Relaxed structures: NaAlTe2

In NaAlTe2, every Al atom was replaced by Sc, Ga or In. Each began in the structure of NaAlTe2, and the atoms and the lattice relaxed within its symmetry.

NaScTe2 (I4/mcm), held on the lattice of NaAlTe2, relaxed in PBEsol (VASP):
{"group": "I4/mcm", "cell": {"a": 8.125, "c": 6.78}, "sites": [["Na", "4a", 0, 0, 0.25], ["Sc", "4b", 0, 0.5, 0.25], ["Te", "8h", 0.1907, 0.3093, 0]]}
